LiScO2 (P41212)

This crystal was derived from LiAlO2 (P41212) by replacing Al by Sc.

Method
The geometry is from PBEsol (420 eV cutoff) under symmetry constraints. Single-point runs followed with the hybrid HSE06. Values from the machine-learned potential MACE-MPA-0 follow a separate relaxation.

Computing times, on virtual CPUs of a shared Intel Xeon (Granite Rapids) server
Method | k-points | One run
PBEsol | 5×5×4 | 63 s on 1 CPU
r2SCAN | 5×5×4 | 28 s on 1 CPU
HSE06 | 3×3×2 | 88 s on 1 CPU
MACE-MPA-0 | n/a | under 1 s on 1 CPU
One run is the wall time to compute the 16-atom cell from scratch, at fixed geometry with those k-points, plus any analysis of its bands, orbitals and charges, which differs between methods.

Structure
The crystal is tetragonal (P41212). Its primitive cell in POSCAR format:
LiScO2
1.0
5.5708 0 0
0 5.5708 0
0 0 6.5715
Li O Sc
4 8 4
Direct
0.6864 0.3136 0.25
0.1864 0.1864 0.5
0.3136 0.6864 0.75
0.8136 0.8136 0
0.3114 0.3151 0.2448
0.1849 0.8114 0.4948
0.8114 0.1849 0.5052
0.8151 0.1886 0.9948
0.1886 0.8151 0.0052
0.6849 0.6886 0.2552
0.3151 0.3114 0.7552
0.6886 0.6849 0.7448
0.8314 0.8314 0.5
0.6686 0.3314 0.75
0.3314 0.6686 0.25
0.1686 0.1686 0

Li has 4 O at 1.95 to 2.09 Å; Sc has 4 O at 1.97 Å.

Stability
At 0 K, PBEsol finds no imaginary vibration at the zone centre.

Properties
Property | Method and value
Band gap (eV) | PBEsol gives 4.29, HSE06 gives 5.92
Formation energy (eV/atom) | PBEsol gives −2.902, MACE-MPA-0 gives −2.974
Volume per atom (Å³) | PBEsol gives 12.75, MACE-MPA-0 gives 13.32
Bulk modulus (GPa) | PBEsol gives 69, MACE-MPA-0 gives 53
Harmonic-mean electron mass (m_e) | PBEsol gives 0.606
Harmonic-mean hole mass (m_e) | PBEsol gives 4.60

In PBEsol the gap is direct; the valence edge is mainly O p.

Experiment
A sample of this composition has been made, with a cell that fits I41/amd (Zhao et al., 2015).